Ti3Mo2C2N3 (R3m)

The starting structure is that of TiN (Fm-3m), with 2/5 of the Ti replaced by Mo and 2/5 of the N replaced by C in one ordered arrangement.

Method
We optimised the atoms and lattice with plane-wave r2SCAN in VASP, keeping the symmetry. For comparison we relaxed it with PBEsol (VASP) and the machine-learned potential PET-OMat-S.

Computing times, on virtual CPUs of a shared Intel Xeon server
Method | k-points | One run
r2SCAN (VASP) | 11×11×11 | 3.3 min on 8 CPUs
PBEsol (VASP) | 11×11×11 | 4.3 min on 2 CPUs
rSCAN (VASP) | 11×11×11 | 4.6 min on 6 CPUs
PET-OMat-S | n/a | under 1 s on 1 CPU
One run is the wall time to compute the 10-atom cell from scratch, at fixed geometry with those k-points, plus any analysis of its bands, orbitals and charges, which differs between methods.

A machine-learned potential finds that this structure, once disturbed, distorts and gains at least 27 meV per atom. The formation energy's elemental references include diamond-cubic C. The density of states is a broadened average over interpolated bands, and can be 20% or more from the value at the Fermi level itself.

Structure
The crystal is trigonal (R3m). Its primitive cell in extended XYZ format, in Å:
10
Lattice="-3.0219 0 0 1.511 -2.617 0 1.511 0.8723 12.5952" pbc="T T T"
C 0 0 11.33
C 0 -1.745 8.789
N 1.511 -0.872 6.332
N 0 0 3.692
N 0 -1.745 1.387
Ti 1.511 -0.872 10.076
Ti 0 0 7.58
Ti -1.511 -0.872 2.512
Mo 0 -1.745 12.544
Mo 0 -1.745 5.03

Properties
Property | r2SCAN | PBEsol | PET-OMat-S
Formation energy (eV/atom) | −1.011 | −0.998 | −0.881
Volume per atom (Å³) | 9.96 | 9.72 | 10.01
Bulk modulus (GPa) | n/a | n/a | 270
Density of states at E_F (states/eV per atom) | 0.43 | 0.43 | n/a

It has no band gap in r2SCAN, and the states at the Fermi level are mainly Mo d and Ti d.

Stability
At 0 K, PET-OMat-S finds it unstable, with imaginary vibration in a supercell of 40 atoms (down to 247i cm⁻¹).